Computed properties of ZrAuAl (Pnma)

This crystal was built from ZrCuSn (Pnma) by replacing Cu by Au, then replacing Sn by Al.

r2SCAN: meta-GGA DFT (VASP), gave the structure
PBEsol: plane-wave DFT (GPAW), relaxed for itself
PET-MAD-S 1.6: machine-learned potential, relaxed for itself

Computing times, on virtual CPUs of a shared Intel Xeon server
Method | k-points | One run
r2SCAN (VASP) | 5×7×4 | not given
PBEsol (GPAW) | 5×7×4 | 5 min on 4 CPUs
MS-B86bl (VASP) | 5×7×4 | not given
PET-MAD-S 1.6 | n/a | under 1 s on 1 CPU
One run is the wall time to compute the 12-atom cell from scratch, at fixed geometry with those k-points, plus any analysis of its bands, orbitals and charges, which differs between methods.

The density of states is a broadened average over interpolated bands, and can be 20% or more from the value at the Fermi level itself.

Property | Method and value
Formation energy (eV/atom) | r2SCAN gives −0.697, PBEsol gives −0.671, PET-MAD-S 1.6 gives −0.707
Volume per atom (Å³) | r2SCAN gives 18.40, PBEsol gives 18.11, PET-MAD-S 1.6 gives 18.33
Bulk modulus (GPa) | PET-MAD-S 1.6 gives 131
Density of states within 0.4 eV of E_F (states/eV per atom) | r2SCAN gives 0.64, PBEsol gives 0.70

It has no band gap in r2SCAN, and the states at the Fermi level are mainly Zr d.

At 0 K, PET-MAD-S 1.6 finds no imaginary vibration in a supercell of 48 atoms.

The crystal is orthorhombic, Pnma (No. 62), with a = 6.688 Å, b = 4.321 Å, c = 7.641 Å. Its sites are Au 4c (0.284, 1/4, 0.089); Zr 4c (0.008, 1/4, 0.791); Al 4c (0.192, 1/4, 0.416).